Relaxed structures: HfRhNi2

In HfRhNi2, one Rh atom in 8 was replaced by Mn, Cu or Ag. All runs used one cell of 32 atoms, in which the atoms and the lattice relaxed.

Mn substituting for Rh in HfRhNi2 (P4/mmm), 1 in 8, spin-polarized, relaxed in r2SCAN:
{"group": "I4/mmm", "cell": {"a": 10.672, "c": 7.59}, "sites": [["Hf", "8i", 0, 0.2571, 0], ["Hf", "8j", 0, 0.2489, 0.5], ["Mn", "2a", 0, 0, 0], ["Ni", "16k", 0.1256, 0.3744, 0.25], ["Ni", "16m", 0.1239, 0.1239, 0.2438], ["Rh", "2b", 0, 0, 0.5], ["Rh", "4c", 0, 0.5, 0], ["Rh", "8h", 0.2499, 0.2499, 0.5]]}

Mn substituting for Rh in HfRhNi2 (P4/mmm), 1 in 8, spin-polarized, relaxed in PBEsol:
{"group": "I4/mmm", "cell": {"a": 10.651, "c": 7.486}, "sites": [["Hf", "8i", 0, 0.2559, 0], ["Hf", "8j", 0, 0.2486, 0.5], ["Mn", "2a", 0, 0, 0], ["Ni", "16k", 0.1255, 0.3745, 0.25], ["Ni", "16m", 0.1235, 0.1235, 0.243], ["Rh", "2b", 0, 0, 0.5], ["Rh", "4c", 0, 0.5, 0], ["Rh", "8h", 0.2496, 0.2496, 0.5]]}

Cu substituting for Rh in HfRhNi2 (P4/mmm), 1 in 8, spin-polarized, relaxed in r2SCAN:
{"group": "I4/mmm", "cell": {"a": 10.629, "c": 7.598}, "sites": [["Cu", "2a", 0, 0, 0], ["Hf", "8i", 0, 0.2524, 0], ["Hf", "8j", 0, 0.2498, 0.5], ["Ni", "16k", 0.1254, 0.3746, 0.25], ["Ni", "16m", 0.1235, 0.1235, 0.2462], ["Rh", "2b", 0, 0, 0.5], ["Rh", "4c", 0, 0.5, 0], ["Rh", "8h", 0.2499, 0.2499, 0.5]]}

Cu substituting for Rh in HfRhNi2 (P4/mmm), 1 in 8, spin-polarized, relaxed in PBEsol:
{"group": "I4/mmm", "cell": {"a": 10.611, "c": 7.511}, "sites": [["Cu", "2a", 0, 0, 0], ["Hf", "8i", 0, 0.2522, 0], ["Hf", "8j", 0, 0.2496, 0.5], ["Ni", "16k", 0.1255, 0.3745, 0.25], ["Ni", "16m", 0.1234, 0.1234, 0.246], ["Rh", "2b", 0, 0, 0.5], ["Rh", "4c", 0, 0.5, 0], ["Rh", "8h", 0.2498, 0.2498, 0.5]]}

Ag substituting for Rh in HfRhNi2 (P4/mmm), 1 in 8, spin-polarized, relaxed in r2SCAN:
{"group": "I4/mmm", "cell": {"a": 10.683, "c": 7.611}, "sites": [["Ag", "2a", 0, 0, 0], ["Hf", "8i", 0, 0.257, 0], ["Hf", "8j", 0, 0.2496, 0.5], ["Ni", "16k", 0.1252, 0.3748, 0.25], ["Ni", "16m", 0.126, 0.126, 0.2495], ["Rh", "2b", 0, 0, 0.5], ["Rh", "4c", 0, 0.5, 0], ["Rh", "8h", 0.2494, 0.2494, 0]]}

Ag substituting for Rh in HfRhNi2 (P4/mmm), 1 in 8, spin-polarized, relaxed in PBEsol:
{"group": "I4/mmm", "cell": {"a": 10.665, "c": 7.517}, "sites": [["Ag", "2a", 0, 0, 0], ["Hf", "8i", 0, 0.2565, 0], ["Hf", "8j", 0, 0.2494, 0.5], ["Ni", "16k", 0.1252, 0.3748, 0.25], ["Ni", "16m", 0.1259, 0.1259, 0.2492], ["Rh", "2b", 0, 0, 0.5], ["Rh", "4c", 0, 0.5, 0], ["Rh", "8h", 0.2496, 0.2496, 0]]}
